Relaxed structures: GeSi3

Films of GeSi3 with (100) faces were cut to different thicknesses. Hydrogen caps every broken bond. Indices refer to the conventional cell of the ordered crystal (C2/m). On the cubic axes of the simpler crystal in which Si and Ge aren't told apart, (100) is of the type {111}. The in-plane lattice was held at the bulk's, and all atoms relaxed.

The (100) surface of GeSi3 (C2/m), 6.3 Å film, hydrogen-capped, relaxed in PBEsol (GPAW):
12
Lattice="3.8893 0.0001 0 -0.0001 6.7309 0 0 0 20.008" pbc="T T F"
H 0 0.014 6.501
H 1.945 3.355 6.556
Ge 0 0.004 8.065
Si 1.945 3.365 8.066
Si 1.945 1.152 8.842
Si 0 4.46 8.822
Si 1.945 1.15 11.186
Si 0 4.459 11.166
Si 0 2.246 11.942
Ge 1.945 5.607 11.943
H 0 2.255 13.452
H 1.945 5.597 13.507

The (100) surface of GeSi3 (C2/m), 12.7 Å film, hydrogen-capped, relaxed in PBEsol (GPAW):
20
Lattice="3.8893 0.0001 0 -0.0001 6.7309 0 0 0 26.3515" pbc="T T F"
H 0 0.017 6.514
H 1.945 3.355 6.545
Ge 0 0.004 8.08
Si 1.945 3.366 8.056
Si 1.945 1.159 8.847
Si 0 4.454 8.82
Si 1.945 1.162 11.194
Si 0 4.45 11.168
Si 0 2.244 11.994
Ge 1.945 5.611 11.951
Si 0 2.245 14.357
Ge 1.945 5.61 14.4
Si 0 0.039 15.183
Si 1.945 3.328 15.157
Si 0 0.036 17.532
Si 1.945 3.33 17.505
Si 1.945 1.124 18.296
Ge 0 4.486 18.272
H 1.945 1.135 19.807
H 0 4.473 19.837

The (100) surface of GeSi3 (C2/m), 19.0 Å film, hydrogen-capped, relaxed in PBEsol (GPAW):
28
Lattice="3.8893 0.0001 0 -0.0001 6.7309 0 0 0 32.6951" pbc="T T F"
H 0 0.017 6.513
H 1.945 3.358 6.548
Ge 0 0.006 8.078
Si 1.945 3.367 8.059
Si 1.945 1.16 8.847
Si 0 4.457 8.822
Si 1.945 1.161 11.194
Si 0 4.454 11.17
Si 0 2.246 11.99
Ge 1.945 5.612 11.958
Si 0 2.248 14.352
Ge 1.945 5.61 14.41
Si 0 0.046 15.186
Si 1.945 3.324 15.158
Si 0 0.045 17.537
Si 1.945 3.324 17.509
Si 1.945 1.122 18.343
Ge 0 4.49 18.285
Si 1.945 1.123 20.705
Ge 0 4.488 20.737
Si 0 2.208 21.501
Si 1.945 5.646 21.525
Si 0 2.21 23.848
Si 1.945 5.643 23.873
Si 0 0.002 24.636
Ge 1.945 3.364 24.617
H 0 0.012 26.147
H 1.945 3.352 26.182
